Relaxed structures: SnNb2S6

Sheets with different numbers of layers were taken from layered SnNb2S6, stacked as in the bulk. Each sheet stands free in vacuum, and its atoms and in-plane lattice relaxed.

A sheet of SnNb2S6 (C2/m), 1 layer, relaxed in PBE+D3(BJ) (VASP):
9
Lattice="3.2031 0 0 -1.6015 10.0424 0 0 0 16.8511" pbc="T T F"
S 1.602 8.086 6.493
S 1.602 5.094 7.136
S 0 2.44 7.209
Nb 0 6.827 7.887
Sn 0 0 8.426
Nb 1.602 3.215 8.964
S 1.602 7.603 9.642
S 0 4.949 9.715
S 0 1.957 10.358

A sheet of SnNb2S6 (C2/m), 2 layers, relaxed in PBE+D3(BJ) (VASP):
18
Lattice="3.199 0 0 -1.5995 10.06 0 0 0 22.3123" pbc="T T F"
S 1.6 8.125 6.485
S 1.6 5.07 7.067
S 0 2.372 7.202
Nb 0 6.806 7.824
Sn 1.6 10.01 8.495
Nb 1.6 3.206 8.925
S 1.6 7.534 9.592
S 0 4.944 9.65
S 0 1.988 10.356
S 0 9.541 11.956
S 1.6 3.995 12.72
S 0 6.584 12.662
Nb 1.6 8.323 13.387
Sn 1.6 1.518 13.817
Nb 0 4.722 14.488
S 0 9.156 15.11
S 1.6 6.459 15.245
S 1.6 3.403 15.827
